Crystal record: LaRhGa (P63/mmc)

The starting structure is a calculated one from the Alexandria database (agm002275836).

Method
Structure relaxed by r2SCAN in our DFT code. Also run on that structure: the hybrid HSE06 (our DFT code). Relaxed separately: PBEsol (our DFT code) and the machine-learned potential PET-OMAD-S.

Computing times, on virtual CPUs of a shared AMD EPYC server
Method | k-points | One run
r2SCAN (our DFT code) | 10×10×5 | 36 s on 1 CPU
r2SCAN (VASP) | 10×10×5 | not given
PBEsol (our DFT code) | 10×10×5 | 23 s on 1 CPU
r2SCAN+SOC (our DFT code) | 10×10×5 | 75 s on 1 CPU
HSE06 (our DFT code) | 10×10×5 | 38 s on 8 CPUs
PET-OMAD-S | n/a | under 1 s on 1 CPU
One run is the wall time to compute the 6-atom cell from scratch, at fixed geometry with those k-points, plus any analysis of its bands, orbitals and charges, which differs between methods.

HSE06 tends to make a metal's bands too wide and its moments too large, so a GGA is often nearer to measurement. The density of states is a broadened average over interpolated bands, and can be 20% or more from the value at the Fermi level itself.

Properties
Method | Formation energy (eV/atom) | Volume per atom (Å³) | Density of states at E_F (states/eV per atom) | Highest phonon at Γ (cm⁻¹)
r2SCAN | −0.832 | 22.26 | 0.67 | n/a
HSE06 | n/a | n/a | 0.55 | n/a
PBEsol | −0.741 | 21.36 | 0.68 | 214
PET-OMAD-S | −0.754 | 21.04 | n/a | 189

It has no band gap in r2SCAN. It has none in HSE06 either.

Stability
At 0 K, PBEsol finds it unstable against strain.

Structure
The crystal is hexagonal (P63/mmc). Its primitive cell in extended XYZ format, in Å:
6
Lattice="4.3619 0 0 -2.1809 3.7775 0 0 0 8.1047" pbc="T T T"
Ga 0 2.518 6.079
Ga 2.181 1.259 2.026
Rh 0 2.518 2.026
Rh 2.181 1.259 6.079
La 0 0 0
La 0 0 4.052